Crystal record: Zr3TiFe4H4 (Fmm2)

This crystal was derived from TiFeH (Pmma) by replacing 75% of the Ti by Zr in an ordered pattern.

We optimised the atoms and lattice with plane-wave r2SCAN in our DFT code, keeping the symmetry. We then ran PBEsol+SOC (VASP) on the result. For comparison we relaxed it with PBEsol (our DFT code).

Computing times, on virtual CPUs of a shared AMD EPYC server
Method | k-points | One run
r2SCAN (our DFT code) | 8×8×8 | 3.9 min on 2 CPUs
PBEsol (our DFT code) | 8×8×8 | 3.5 min on 1 CPU
PBEsol+SOC (VASP) | 8×8×8 | not given
r2SCAN+rVV10 (our DFT code) | 8×8×8 | 2.5 min on 2 CPUs
PBEsol+DMFT (w2dynamics) | 8×8×8 | not given
One run is the wall time to compute the 12-atom cell from scratch, at fixed geometry with those k-points, plus any analysis of its bands, orbitals and charges, which differs between methods. DMFT's k-points and times are for primitive cells, which can have fewer atoms, and one run covers its bands and all the iterations of its loop.

r2SCAN tends to overstate a metal's moments. The density of states is a broadened average over interpolated bands, and can be 20% or more from the value at the Fermi level itself. Bulk Zr3TiFe4H4 was computed with parallel spins. At its relaxed geometry under PBEsol, the lower of two antiparallel starts ends about 20 meV per magnetic atom higher, and no other order was tried. That test may not hold for r2SCAN, which finds much larger moments.

{"space_group": "Fmm2 (No. 42)", "abc_angstrom": [6.384, 9.175, 9.246], "angles": [90, 90, 90], "sites": [["H", "16e", 0.2402, 0.1217, 0.1235], ["Zr", "8c", 0, 0.2483, 0.2518], ["Zr", "4a", 0, 0, 0.4999], ["Ti", "4a", 0, 0, 0.9906], ["Fe", "8b", 0.25, 0.25, 0.4862], ["Fe", "8d", 0.2571, 0, 0.2697]]}

Property | Method and value
Formation energy (eV/atom) | PBEsol gives −0.331
Spin moment per atom (μB) | PBEsol gives 0.30, PBEsol+SOC gives 0.32
Volume per atom (Å³) | PBEsol gives 10.68
Bulk modulus (GPa) | PBEsol gives 159
Density of states within 0.4 eV of E_F (states/eV per atom) | PBEsol gives 0.59, PBEsol+SOC gives 0.60
Shear modulus (GPa) | PBEsol gives 63

The hybrid HSE06 in our DFT code has no result, as its electronic state failed the program's own checks. Dynamical mean-field theory (PBEsol+DMFT in w2dynamics; U = 6.6 eV and J = 0.82 eV on Fe d; U = 3.7 eV and J = 0.57 eV on Ti d) describes the paramagnet at 600 K. Such results depend on U and J. The paramagnet is a metal whose quasiparticles are damped, so its mass enhancement is rough. It has a mass enhancement of 2.3 and unscreened d moments of up to 0.9 μB.

At 0 K, PBEsol finds no imaginary vibration at the zone centre.